Orthorhombic Sn4SiCGe4 from first principles

This crystal was built from Si5CGe4 (Imm2; itself made from SiGe by substitution) by replacing 80% of the Si by Sn in an ordered pattern.

Method
The DFT code relaxed the cell in PBEsol, with the DFT code's soft PAW datasets, plane waves to 420 eV, Gaussian smearing of 0.1 eV. A copy was also relaxed with the machine-learned potential PET-OMat-S.

Computing times, on virtual CPUs of a shared Intel Xeon (Granite Rapids) server
Method | k-points | One run
PBEsol | 8×8×8 | 4.6 min on 2 CPUs
PET-OMat-S | n/a | under 1 s on 1 CPU
One run is the wall time to compute the 10-atom cell from scratch, at fixed geometry with those k-points, plus any analysis of its bands, orbitals and charges, which differs between methods.

A machine-learned potential finds that this structure, once disturbed, distorts and gains at least 38 meV per atom. The density of states is a broadened average over interpolated bands, and can be 20% or more from the value at the Fermi level itself. The formation energy's elemental references include diamond-cubic C.

Structure
{"space_group": "Imm2 (No. 44)", "abc_angstrom": [3.999, 20.765, 5.739], "angles": [90, 90, 90], "sites": [["C", "2b", 0.5, 0, 0.2207], ["Sn", "4d", 0, 0.1962, 0.9727], ["Sn", "4d", 0, 0.4189, 0.9768], ["Si", "2a", 0, 0, 0.0695], ["Ge", "4d", 0, 0.3073, 0.7586], ["Ge", "4d", 0, 0.0827, 0.7718]]}

Stability
At 0 K, PET-OMat-S finds it unstable, with imaginary vibration at the zone centre (down to 162i cm⁻¹). In PBEsol it is unstable against its elements.

Properties
Method | Formation energy (eV/atom) | Volume per atom (Å³) | Density of states within 0.4 eV of E_F (states/eV per atom)
PBEsol | 0.309 | 23.82 | 0.16
PET-OMat-S | 0.315 | 24.90 | n/a

It has no band gap in PBEsol, and the states at the Fermi level are mainly Ge p and Sn p.